CoRhAs (P-62m)

CoRhAs was modelled from MnRhAs (P-62m) by replacing Mn by Co.

We optimised the atoms and lattice with plane-wave r2SCAN in VASP, keeping the symmetry. We then ran LAK (VASP) on the result. For comparison we relaxed it with PBEsol (VASP) and the machine-learned potential PET-OMat-S.

Computing times, on virtual CPUs of a shared AMD EPYC server
Method | k-points | One run
r2SCAN (VASP) | 6×6×8 | 4.2 min on 12 CPUs
PBEsol (VASP) | 6×6×8 | 3.6 min on 2 CPUs
LAK (VASP) | 6×6×8 | 9.9 min on 4 CPUs
PET-OMat-S | n/a | under 1 s on 1 CPU
One run is the wall time to compute the 9-atom cell from scratch, at fixed geometry with those k-points, plus any analysis of its bands, orbitals and charges, which differs between methods.

A machine-learned potential finds that this structure, once disturbed, distorts and gains at least 22 meV per atom. r2SCAN tends to overstate a metal's moments. The density of states is a broadened average over interpolated bands, and can be 20% or more from the value at the Fermi level itself. The spins were started parallel, and another order may lie lower.

The crystal is hexagonal (P-62m). Its primitive cell in fractional coordinates:
a, b, c = 6.353, 6.353, 3.576 Å; α, β, γ = 90°, 90°, 120°
Co 0.3917 0.3917 0.5
Co 0 0.6083 0.5
Co 0.6083 0 0.5
As 0 0 0.5
As 0.6667 0.3333 0
As 0.3333 0.6667 0
Rh 0.2656 0 0
Rh 0.7344 0.7344 0
Rh 0 0.2656 0

At 0 K, PET-OMat-S finds it unstable against strain.

Property | r2SCAN | PBEsol | PET-OMat-S | LAK
Formation energy (eV/atom) | −0.163 | −0.161 | −0.146 | n/a
Spin moment per atom (μB) | 0.48 | 0.38 | n/a | 0.58
Volume per atom (Å³) | 13.89 | 13.38 | 13.96 | n/a
Density of states at E_F (states/eV per atom) | 0.64 | 1.20 | n/a | 0.52

It has no band gap in r2SCAN, and the states at the Fermi level are mainly Co d and Rh d.